Crystal record: SrBi2NbO6 (R3)

SrBi2NbO6 was built from SrBi2TiO6 (R3) by replacing Ti by Nb.

How was it computed?
VASP relaxed the cell in r2SCAN, with PBE PAW potentials (O, Sr_sv, Nb_sv, Bi_d), a 520 eV cutoff, Gaussian smearing of 0.1 eV. A copy was also relaxed with PBEsol (VASP) and the machine-learned potential SevenNet-0.

Computing times, on virtual CPUs of a shared Intel Xeon server
Method | k-points | One run
r2SCAN (VASP) | 7×7×7 | 3.2 min on 4 CPUs
PBEsol (VASP) | 7×7×7 | 4.6 min on 1 CPU
SCAN (VASP) | 7×7×7 | 3.2 min on 4 CPUs
HSE06 (VASP) | 6×6×6 | 25 min on 16 CPUs
SevenNet-0 | n/a | under 1 s on 1 CPU
One run is the wall time to compute the 10-atom cell from scratch, at fixed geometry with those k-points, plus any analysis of its bands, orbitals and charges, which differs between methods. HSE06 (VASP) takes its exact exchange from every second k-point along each axis.

A machine-learned potential finds that this structure, once disturbed, distorts and gains at least 20 meV per atom. Optical values are for the mean permittivity over polarisations, from direct transitions, broadened by 0.1 eV or more, and lack excitons, local fields and phonons. They have a k-mesh of their own (10×10×10), which can leave them a few per cent off. Free electrons have Gaussian fillings of 0.2 eV here, and an assumed damping of 0.1 eV. In tests on transparent crystals, the index at 589 nm was typically 11% too high in PBEsol and 6% too high in r2SCAN. In tests on known metals, the reflectance of orange or red light was typically 5 points off, but up to 30 in coloured ones such as copper and gold. In tests on known crystals, the index and extinction at 193 nm were typically 0.1 off, and at times 0.6.

What does the calculation predict?
Property | r2SCAN | PBEsol | SevenNet-0
Formation energy (eV/atom) | −2.127 | −2.038 | −1.969
Volume per atom (Å³) | 15.33 | 15.00 | 15.99
Reflectance at 589 nm (%) | 14.8 | 18.0 | n/a
Refractive index at 589 nm | 2.17 | 2.40 | n/a
Extinction coefficient at 193 nm | 1.68 | 1.66 | n/a
Bulk modulus (GPa) | n/a | n/a | 69

It has no band gap in r2SCAN, and the states at the Fermi level are mainly Bi p and O p. It has none in HSE06 either.

What is known of its stability?
At 0 K, SevenNet-0 finds it unstable, with imaginary vibration in a supercell of 80 atoms (down to 57i cm⁻¹).

Where are the atoms?
The crystal is trigonal (R3). Its primitive cell in extended XYZ format, in Å:
10
Lattice="3.0855 1.7814 4.6492 -3.0855 1.7814 4.6492 0 -3.5628 4.6492" pbc="T T T"
O 0.753 -1.364 5.47
O -1.558 0.03 5.47
O 0.805 1.334 5.47
O -1.059 -1.391 7.778
O -0.675 1.612 7.778
O 1.734 -0.222 7.778
Nb 0 0 7.031
Sr 0 0 13.847
Bi 0 0 10.275
Bi 0 0 3.861